Relaxed structures: AlB2N3

In AlB2N3, every Al atom was replaced by Sc, Ga or In. Each began in the structure of AlB2N3, and the atoms and the lattice relaxed within its symmetry.

AlB2N3 (Fmm2), unstable to distortion according to a learned potential, relaxed in rVV10:
{"group": "Fmm2", "cell": {"a": 6.534, "b": 8.175, "c": 4.702}, "sites": [["Al", "4a", 0, 0, 0.3318], ["B", "8c", 0, 0.1676, 0.8337], ["N", "4a", 0, 0, 0.7152], ["N", "8c", 0, 0.1906, 0.1427]]}

ScB2N3 (Fmm2), unstable to distortion according to a learned potential, relaxed in r2SCAN+rVV10:
{"group": "Fmm2", "cell": {"a": 5.786, "b": 8.461, "c": 4.84}, "sites": [["B", "8c", 0, 0.17, 0.8348], ["N", "4a", 0, 0, 0.7578], ["N", "8c", 0, 0.2099, 0.1231], ["Sc", "4a", 0, 0, 0.3263]]}

ScB2N3 (Fmm2), unstable to distortion according to a learned potential, relaxed in rVV10:
{"group": "Fmm2", "cell": {"a": 5.912, "b": 8.518, "c": 4.877}, "sites": [["B", "8c", 0, 0.1699, 0.8348], ["N", "4a", 0, 0, 0.7568], ["N", "8c", 0, 0.2098, 0.1233], ["Sc", "4a", 0, 0, 0.3269]]}

GaB2N3 (Fmm2), unstable to distortion according to a learned potential, relaxed in rVV10:
{"group": "Fmm2", "cell": {"a": 6.575, "b": 8.235, "c": 4.741}, "sites": [["B", "8c", 0, 0.1675, 0.8337], ["Ga", "4a", 0, 0, 0.3321], ["N", "4a", 0, 0, 0.7226], ["N", "8c", 0, 0.1944, 0.139]]}

InB2N3 (Fmm2), unstable to distortion according to a learned potential, relaxed in rVV10:
{"group": "Fmm2", "cell": {"a": 6.477, "b": 8.547, "c": 4.92}, "sites": [["B", "8c", 0, 0.1684, 0.834], ["In", "4a", 0, 0, 0.3315], ["N", "4a", 0, 0, 0.7509], ["N", "8c", 0, 0.2085, 0.1247]]}

ScB2N3 (Fmm2), held on the lattice of AlB2N3, relaxed in r2SCAN+rVV10:
{"group": "Fmm2", "cell": {"a": 6.35, "b": 8.124, "c": 4.668}, "sites": [["B", "8c", 0, 0.1684, 0.8339], ["N", "4a", 0, 0, 0.7573], ["N", "8c", 0, 0.2109, 0.1224], ["Sc", "4a", 0, 0, 0.33]]}

ScB2N3 (Fmm2), held on the lattice of AlB2N3, relaxed in rVV10:
{"group": "Fmm2", "cell": {"a": 6.534, "b": 8.175, "c": 4.702}, "sites": [["B", "8c", 0, 0.1683, 0.8339], ["N", "4a", 0, 0, 0.7564], ["N", "8c", 0, 0.2106, 0.1227], ["Sc", "4a", 0, 0, 0.3304]]}
